Relaxed structures: InSb

In InSb, every In atom was replaced by Al or Ga. Each began in the structure of InSb, and the atoms and the lattice relaxed within its symmetry.

AlSb (Pm-3m), unstable to distortion according to a learned potential, relaxed in PBEsol (VASP):
{"group": "Pm-3m", "cell": {"a": 3.513}, "sites": [["Al", "1a", 0, 0, 0], ["Sb", "1b", 0.5, 0.5, 0.5]]}

GaSb (Pm-3m), unstable to distortion according to a learned potential, relaxed in PBEsol (VASP):
{"group": "Pm-3m", "cell": {"a": 3.54}, "sites": [["Ga", "1a", 0, 0, 0], ["Sb", "1b", 0.5, 0.5, 0.5]]}

GaSb (Pm-3m), held on the lattice of InSb, relaxed in PBEsol (VASP):
{"group": "Pm-3m", "cell": {"a": 3.732}, "sites": [["Ga", "1a", 0, 0, 0], ["Sb", "1b", 0.5, 0.5, 0.5]]}
